Crystal record: Na6SbAsO8 (P23)

This crystal was modelled from Ag3PO4 (P-43n) by replacing P by As, then replacing 50% of the As by Sb in an ordered pattern, then replacing Ag by Na.

Method
We optimised the atoms and lattice with plane-wave r2SCAN in VASP, keeping the symmetry. We then ran the hybrid HSE06 (VASP) on the result. For comparison we relaxed it with PBEsol (Quantum ESPRESSO) and the machine-learned potential MACE-MPA-0.

Computing times, on virtual CPUs of a shared Intel Xeon server
Method | k-points | One run
r2SCAN (VASP) | 5×5×5 | not given
r2SCAN (GPAW) | 5×5×5 | 12 min on 8 CPUs
PBEsol (Quantum ESPRESSO) | 5×5×5 | not given
SCAN (VASP) | 5×5×5 | not given
HSE06 (VASP) | 3×3×3 | not given
MACE-MPA-0 | n/a | under 1 s on 1 CPU
One run is the wall time to compute the 16-atom cell from scratch, at fixed geometry with those k-points, plus any analysis of its bands, orbitals and charges, which differs between methods.

Structure
The crystal is cubic, P23 (No. 195), with a = 6.122 Å. Its sites are O 4e (0.161, 0.161, 0.839), 4e (0.322, 0.322, 0.322); Sb 1b (1/2, 1/2, 1/2); As 1a (0, 0, 0); Na 6g (0, 1/2, 0.239). Na has 4 O at 2.31 to 2.34 Å; Sb has 4 O at 1.89 Å; As has 4 O at 1.71 Å.

Stability
At 0 K, MACE-MPA-0 finds no imaginary vibration at the zone centre.

Properties
Property | r2SCAN | HSE06 | PBEsol | MACE-MPA-0
Band gap (eV) | 3.30 | 4.44 | 2.61 | n/a
Formation energy (eV/atom) | −1.790 | n/a | −1.595 | −1.737
Volume per atom (Å³) | 14.34 | n/a | 14.64 | 15.14
Bulk modulus (GPa) | n/a | n/a | n/a | 46
Harmonic-mean electron mass (m_e) | 0.462 | n/a | 0.434 | n/a
Harmonic-mean hole mass (m_e) | 4.15 | n/a | 3.98 | n/a

In r2SCAN the gap is direct; the valence edge is mainly O p; the conduction edge is mainly O p, O s and Na s.